Relaxed structures: AuPdSn2

Hydrostatic pressure was applied to AuPdSn2. The atoms and the lattice relaxed at each pressure.

AuPdSn2 (P-31m), relaxed in rSCAN (VASP):
{"group": "P-31m", "cell": {"a": 7.228, "c": 5.646}, "sites": [["Au", "1b", 0, 0, 0.5], ["Au", "2c", "1/3", "2/3", 0], ["Pd", "1a", 0, 0, 0], ["Pd", "2d", "1/3", "2/3", 0.5], ["Sn", "6k", 0, 0.334, 0.2554]]}

AuPdSn2 (P-31m), relaxed in PBE (SIESTA):
{"group": "P-31m", "cell": {"a": 7.341, "c": 5.729}, "sites": [["Au", "1b", 0, 0, 0.5], ["Au", "2c", "1/3", "2/3", 0], ["Pd", "1a", 0, 0, 0], ["Pd", "2d", "1/3", "2/3", 0.5], ["Sn", "6k", 0, 0.3338, 0.2553]]}

AuPdSn2 (P-31m), at 2 GPa, relaxed in PBEsol (VASP):
{"group": "P-31m", "cell": {"a": 7.162, "c": 5.557}, "sites": [["Au", "1b", 0, 0, 0.5], ["Au", "2c", "1/3", "2/3", 0], ["Pd", "1a", 0, 0, 0], ["Pd", "2d", "1/3", "2/3", 0.5], ["Sn", "6k", 0, 0.3339, 0.2551]]}

AuPdSn2 (P-31m), at 2 GPa, relaxed in PBE (SIESTA):
{"group": "P-31m", "cell": {"a": 7.284, "c": 5.698}, "sites": [["Au", "1b", 0, 0, 0.5], ["Au", "2c", "1/3", "2/3", 0], ["Pd", "1a", 0, 0, 0], ["Pd", "2d", "1/3", "2/3", 0.5], ["Sn", "6k", 0, 0.3338, 0.2551]]}

AuPdSn2 (P-31m), at 4 GPa, relaxed in PBEsol (VASP):
{"group": "P-31m", "cell": {"a": 7.121, "c": 5.531}, "sites": [["Au", "1b", 0, 0, 0.5], ["Au", "2c", "1/3", "2/3", 0], ["Pd", "1a", 0, 0, 0], ["Pd", "2d", "1/3", "2/3", 0.5], ["Sn", "6k", 0, 0.3339, 0.255]]}

AuPdSn2 (P-31m), at 4 GPa, relaxed in PBE (SIESTA):
{"group": "P-31m", "cell": {"a": 7.236, "c": 5.667}, "sites": [["Au", "1b", 0, 0, 0.5], ["Au", "2c", "1/3", "2/3", 0], ["Pd", "1a", 0, 0, 0], ["Pd", "2d", "1/3", "2/3", 0.5], ["Sn", "6k", 0, 0.3338, 0.2552]]}

AuPdSn2 (P-31m), at 6 GPa, relaxed in PBEsol (VASP):
{"group": "P-31m", "cell": {"a": 7.084, "c": 5.506}, "sites": [["Au", "1b", 0, 0, 0.5], ["Au", "2c", "1/3", "2/3", 0], ["Pd", "1a", 0, 0, 0], ["Pd", "2d", "1/3", "2/3", 0.5], ["Sn", "6k", 0, 0.3339, 0.2549]]}

AuPdSn2 (P-31m), at 6 GPa, relaxed in rSCAN (VASP):
{"group": "P-31m", "cell": {"a": 7.105, "c": 5.554}, "sites": [["Au", "1b", 0, 0, 0.5], ["Au", "2c", "1/3", "2/3", 0], ["Pd", "1a", 0, 0, 0], ["Pd", "2d", "1/3", "2/3", 0.5], ["Sn", "6k", 0, 0.3339, 0.255]]}

AuPdSn2 (P-31m), at 6 GPa, relaxed in PBE (SIESTA):
{"group": "P-31m", "cell": {"a": 7.196, "c": 5.631}, "sites": [["Au", "1b", 0, 0, 0.5], ["Au", "2c", "1/3", "2/3", 0], ["Pd", "1a", 0, 0, 0], ["Pd", "2d", "1/3", "2/3", 0.5], ["Sn", "6k", 0, 0.3338, 0.2552]]}
